Mn2IrGe (F-43m)

The starting structure is that of Mn2RuSi (F-43m), with Si replaced by Ge and Ru replaced by Ir.

Method
PBEsol: plane-wave DFT, gave the structure
PET-OMat-S: machine-learned potential, relaxed for itself
r2SCAN: meta-GGA DFT, at the PBEsol geometry

Computing times, on virtual CPUs of a shared Intel Xeon (Granite Rapids) server
Method | k-points | One run
PBEsol | 11×11×11 | 21 s on 4 CPUs
r2SCAN | 11×11×11 | 1.8 min on 1 CPU
PET-OMat-S | n/a | under 1 s on 1 CPU
One run is the wall time to compute the 4-atom cell from scratch, at fixed geometry with those k-points, plus any analysis of its bands, orbitals and charges, which differs between methods.

The formation energy's elemental references include antiferromagnetic fcc Mn. The density of states is a broadened average over interpolated bands, and can be 20% or more from the value at the Fermi level itself. Bulk Mn2IrGe was computed with parallel spins. At its relaxed geometry under PBEsol, the lower of two antiparallel starts ends within 15 meV per magnetic atom, so the true order is left open.

Structure
The crystal is cubic (F-43m). Its primitive cell in fractional coordinates:
a, b, c = 4.14, 4.14, 4.14 Å; α, β, γ = 60°, 60°, 60°
Mn 0 0 0
Mn 0.25 0.25 0.25
Ge 0.75 0.75 0.75
Ir 0.5 0.5 0.5

Stability
At 0 K, PET-OMat-S finds no imaginary vibration in a supercell of 32 atoms.

Properties
Property | Method and value
Formation energy (eV/atom) | PBEsol gives −0.165, PET-OMat-S gives −0.188
Bulk modulus (GPa) | PET-OMat-S gives 215
Density of states within 0.4 eV of E_F (states/eV per atom) | PBEsol gives 0.71, r2SCAN gives 0.88